Relaxed structures: ZnSiO3

Biaxial strain was applied to ZnSiO3 in the (100) plane. Positive strain is tensile. Indices refer to the conventional cell of the ordered crystal (Imm2). The atoms and the rest of the lattice relaxed, so that the only stress is the imposed one.

ZnSiO3 (Imm2), -2.4% biaxial strain in the (100) plane, relaxed in PBEsol (VASP):
{"group": "Imm2", "cell": {"a": 2.789, "b": 10.601, "c": 5.727}, "sites": [["O", "2a", 0, 0, 0.0403], ["O", "2a", 0, 0, 0.6454], ["O", "4d", 0, 0.3336, 0.3372], ["O", "4d", 0, 0.3901, 0.847], ["Si", "2a", 0, 0, 0.342], ["Si", "2b", 0, 0.5, 0.3442], ["Zn", "4d", 0, 0.2411, 0.6298]]}

ZnSiO3 (Imm2), -1.2% biaxial strain in the (100) plane, relaxed in PBEsol (VASP):
{"group": "Imm2", "cell": {"a": 2.769, "b": 10.731, "c": 5.798}, "sites": [["O", "2a", 0, 0, 0.3548], ["O", "2a", 0, 0, 0.9606], ["O", "4d", 0, 0.3336, 0.6621], ["O", "4d", 0, 0.3911, 0.1541], ["Si", "2a", 0, 0, 0.6584], ["Si", "2b", 0, 0.5, 0.6565], ["Zn", "4d", 0, 0.2427, 0.3687]]}

ZnSiO3 (Imm2), +1.2% biaxial strain in the (100) plane, relaxed in PBEsol (VASP):
{"group": "Imm2", "cell": {"a": 2.736, "b": 10.992, "c": 5.938}, "sites": [["O", "2a", 0, 0, 0.0367], ["O", "2a", 0, 0, 0.6451], ["O", "4d", 0, 0.3332, 0.3394], ["O", "4d", 0, 0.3934, 0.8433], ["Si", "2a", 0, 0, 0.3401], ["Si", "2b", 0, 0.5, 0.3419], ["Zn", "4d", 0, 0.2462, 0.6355]]}

ZnSiO3 (Imm2), +2.4% biaxial strain in the (100) plane, relaxed in PBEsol (VASP):
{"group": "Imm2", "cell": {"a": 2.722, "b": 11.122, "c": 6.009}, "sites": [["O", "2a", 0, 0, 0.0348], ["O", "2a", 0, 0, 0.6452], ["O", "4d", 0, 0.3328, 0.3401], ["O", "4d", 0, 0.3947, 0.8417], ["Si", "2a", 0, 0, 0.3391], ["Si", "2b", 0, 0.5, 0.341], ["Zn", "4d", 0, 0.2478, 0.6381]]}

ZnSiO3 (Imm2), +2.4% biaxial strain in the (100) plane, other dimensions held, relaxed in PBEsol (VASP):
{"group": "Imm2", "cell": {"a": 2.751, "b": 11.122, "c": 6.009}, "sites": [["O", "2a", 0, 0, 0.3552], ["O", "2a", 0, 0, 0.9656], ["O", "4d", 0, 0.3329, 0.6601], ["O", "4d", 0, 0.3949, 0.1588], ["Si", "2a", 0, 0, 0.6614], ["Si", "2b", 0, 0.5, 0.6592], ["Zn", "4d", 0, 0.2476, 0.3604]]}
